Relaxed structures: InSb2Se

Films of InSb2Se with (010) faces were cut to different thicknesses. Each has the bulk's composition, and bare surfaces. Indices refer to the conventional cell of the ordered crystal (P-1). The in-plane lattice was held at the bulk's, and all atoms relaxed.

InSb2Se (P-1), relaxed in HSE06 (VASP):
{"group": "P-1", "cell": {"a": 4.12, "b": 7.481, "c": 9.313, "alpha": 93.85, "beta": 102.76, "gamma": 90.15}, "sites": [["In", "2i", 0.3084, 0.8713, 0.1181], ["Sb", "2i", 0.0256, 0.8271, 0.5531], ["Sb", "2i", 0.4337, 0.6698, 0.3704], ["Se", "2i", 0.2806, 0.2169, 0.0592]]}

The (010) surface of InSb2Se (P-1), 7.0 Å film, relaxed in HSE06 (VASP):
8
Lattice="9.299 0.1157 0 -0.9615 4.0057 0 0 0 17.7986" pbc="T T F"
Sb 2.042 1.531 6.409
Se 7.001 2.722 7.298
Sb 3.085 3.9 7.588
In 9.023 1.089 7.902
In 6.392 2.577 9.896
Sb 2.07 3.657 10.21
Se 8.414 0.944 10.501
Sb 4.074 2.02 11.39

The (010) surface of InSb2Se (P-1), 7.0 Å film, relaxed in PBEsol (GPAW):
8
Lattice="8.814 0.0001 0 -0.9611 4.0041 0 0 0 17.7986" pbc="T T F"
Sb 2.073 1.538 6.374
Se 6.544 2.613 7.308
Sb 3.045 3.889 7.658
In -0.231 0.985 7.875
In 5.985 2.478 9.924
Sb 1.748 3.578 10.141
Se 8.025 0.85 10.491
Sb 3.682 1.925 11.424

The (010) surface of InSb2Se (P-1), 7.0 Å film, relaxed in r2SCAN (VASP):
8
Lattice="9.3012 0.1039 0 -0.967 4.0254 0 0 0 17.7986" pbc="T T F"
Sb 2.044 1.536 6.393
Se 7.002 2.726 7.288
Sb 3.092 3.917 7.582
In 9.027 1.084 7.902
In 6.388 2.579 9.896
Sb 2.054 3.667 10.217
Se 8.413 0.937 10.511
Sb 4.069 2.023 11.406

The (010) surface of InSb2Se (P-1), 13.9 Å film, relaxed in HSE06 (VASP):
16
Lattice="9.299 0.1157 0 -0.9615 4.0057 0 0 0 24.7621" pbc="T T F"
Sb 1.755 1.449 6.122
Se 6.62 2.618 6.745
In 8.618 0.979 7.395
Sb 2.66 3.784 7.473
In 5.931 2.452 9.331
Se 7.954 0.819 9.973
Sb 1.595 3.529 10.077
Sb 3.732 1.924 11.057
Sb 1.274 1.341 13.705
Sb 2.449 3.742 14.686
Se 6.351 2.562 14.789
In 8.374 0.929 15.431
Sb 1.385 3.487 17.289
In 5.687 2.402 17.367
Se 7.685 0.763 18.017
Sb 3.251 1.817 18.64

The (010) surface of InSb2Se (P-1), 13.9 Å film, relaxed in PBEsol (GPAW):
16
Lattice="8.814 0.0001 0 -0.9611 4.0041 0 0 0 24.7621" pbc="T T F"
Sb 1.811 1.455 6.116
Se 6.117 2.489 6.517
In 8.111 0.85 7.185
Sb 2.475 3.732 7.7
In 5.424 2.322 9.115
Se 7.488 0.7 9.768
Sb 1.146 3.412 10.187
Sb 3.352 1.825 11.069
Sb 1.354 1.368 13.694
Sb 2.598 3.784 14.575
Se 6.032 2.493 14.994
In 8.095 0.871 15.647
Sb 1.269 3.464 17.062
In 5.408 2.342 17.577
Se 7.402 0.703 18.245
Sb 2.894 1.737 18.646

The (010) surface of InSb2Se (P-1), 13.9 Å film, relaxed in r2SCAN (VASP):
16
Lattice="9.3012 0.1039 0 -0.967 4.0254 0 0 0 24.7621" pbc="T T F"
Sb 1.791 1.46 6.12
Se 6.685 2.634 6.832
Sb 2.743 3.817 7.433
In 8.692 0.987 7.479
In 6.015 2.473 9.432
Sb 1.661 3.557 10.049
Se 8.04 0.83 10.076
Sb 3.775 1.936 11.102
Sb 1.228 1.338 13.66
Se 6.265 2.547 14.686
Sb 2.375 3.742 14.713
In 8.289 0.905 15.33
In 5.612 2.39 17.283
Sb 1.293 3.482 17.329
Se 7.619 0.744 17.93
Sb 3.211 1.814 18.642

The (010) surface of InSb2Se (P-1), 20.9 Å film, relaxed in HSE06 (VASP):
24
Lattice="9.299 0.1157 0 -0.9615 4.0057 0 0 0 31.7257" pbc="T T F"
Sb 1.423 1.368 5.795
Se 6.276 2.534 6.391
In 8.274 0.895 7.044
Sb 2.313 3.7 7.16
In 5.58 2.367 8.976
Se 7.605 0.735 9.62
Sb 1.25 3.445 9.764
Sb 3.397 1.842 10.727
Sb 0.969 1.255 13.395
Se 5.934 2.448 14.246
Sb 2.021 3.625 14.571
In 7.937 0.81 14.896
In 5.257 2.285 16.83
Sb 0.913 3.36 17.154
Se 7.261 0.648 17.479
Sb 2.926 1.725 18.331
Sb 0.499 1.138 20.998
Sb 1.684 3.541 21.962
Se 5.589 2.361 22.106
In 7.615 0.729 22.75
Sb 0.621 3.286 24.566
In 4.921 2.2 24.682
Se 6.919 0.562 25.334
Sb 2.473 1.612 25.931

The (010) surface of InSb2Se (P-1), 20.9 Å film, relaxed in PBEsol (GPAW):
24
Lattice="8.814 0.0001 0 -0.9611 4.0041 0 0 0 31.7257" pbc="T T F"
Sb 1.808 1.469 6.048
Se 6.127 2.508 6.495
In 8.122 0.87 7.157
Sb 2.497 3.752 7.612
In 5.429 2.341 9.093
Se 7.491 0.718 9.742
Sb 1.142 3.427 10.08
Sb 3.324 1.833 11.01
Sb 1.146 1.297 13.42
Se 5.677 2.386 14.206
Sb 2.125 3.649 14.705
In 7.638 0.739 14.979
In 4.832 2.182 16.747
Sb 0.57 3.276 17.021
Se 6.793 0.536 17.519
Sb 2.51 1.625 18.306
Sb 0.332 1.088 20.716
Sb 1.553 3.499 21.645
Se 4.979 2.203 21.984
In 7.041 0.581 22.633
Sb 0.197 3.174 24.113
In 4.348 2.052 24.569
Se 6.343 0.413 25.23
Sb 1.848 1.452 25.678

The (010) surface of InSb2Se (P-1), 20.9 Å film, relaxed in r2SCAN (VASP):
24
Lattice="9.3012 0.1039 0 -0.967 4.0254 0 0 0 31.7257" pbc="T T F"
Sb 1.519 1.401 5.886
Se 6.437 2.582 6.649
Sb 2.503 3.766 7.159
In 8.445 0.935 7.294
In 5.768 2.421 9.25
Sb 1.413 3.504 9.772
Se 7.791 0.778 9.893
Sb 3.498 1.876 10.871
Sb 0.979 1.262 13.384
Se 5.952 2.456 14.229
Sb 2.037 3.645 14.572
In 7.953 0.808 14.908
In 5.24 2.285 16.818
Sb 0.889 3.369 17.154
Se 7.241 0.637 17.496
Sb 2.913 1.726 18.341
Sb 0.394 1.112 20.855
Se 5.403 2.314 21.833
Sb 1.512 3.51 21.954
In 7.426 0.671 22.476
In 4.749 2.157 24.432
Sb 0.423 3.248 24.566
Se 6.756 0.511 25.076
Sb 2.373 1.587 25.84
